Si2CAs4 (Aea2)

This crystal was derived from Si2CN4 (Aea2) by replacing N by As.

Structure relaxed by HSE06 in the program VASP. Also run on that structure: rMS-RPBEl (VASP). Relaxed separately: r2SCAN (VASP) and the machine-learned potential PET-OMat-S.

Computing times, on virtual CPUs of a shared Intel Xeon server
Method | k-points | One run
HSE06 (VASP) | 3×3×3 | 8.3 min on 16 CPUs
r2SCAN (VASP) | 5×6×6 | 4.6 min on 4 CPUs
rMS-RPBEl (VASP) | 5×6×6 | 8.1 min on 2 CPUs
r2SCAN+D4 (VASP) | 5×6×6 | 14 min on 2 CPUs
HSEsol (VASP) | 3×3×3 | 5.7 min on 16 CPUs
PET-OMat-S | n/a | under 1 s on 1 CPU
One run is the wall time to compute the 14-atom cell from scratch, at fixed geometry with those k-points, plus any analysis of its bands, orbitals and charges, which differs between methods. Semilocal runs correct the energies, forces and stresses of HSE06 (VASP) for a coarse k-mesh, and a single run's time leaves them out.

An atom moved by 1.2 Å as the cell relaxed, so its bonds may not be those that it was built with. The formation energy's elemental references include diamond-cubic C. rMS-RPBEl is a regularised meta-GGA “made simple”, meant for molecules on metals. rMS-RPBEl typically makes a semiconductor's gap 0.8 eV too narrow. The HSE06 k-mesh is coarse, which can put its gap about 0.05 eV off.

The crystal is orthorhombic, Aea2 (No. 41), with a = 6.596 Å, b = 16.516 Å, c = 6.160 Å. Its sites are C 4a (0, 0, 0.088); As 8b (0.389, 0.4064, 0.149), 8b (0.425, 0.1793, 0.076); Si 8b (0.419, 0.1973, 0.463).

Property | HSE06 | r2SCAN | PET-OMat-S | rMS-RPBEl
Band gap (eV) | 0.37 | 0.12 | n/a | 0.07
Formation energy (eV/atom) | 0.490 | 0.458 | 0.493 | n/a
Volume per atom (Å³) | 23.97 | 24.22 | 24.24 | n/a
Bulk modulus (GPa) | n/a | n/a | 24 | n/a

At 0 K, PET-OMat-S finds no imaginary vibration in a supercell of 28 atoms. In HSE06 it is unstable against its elements.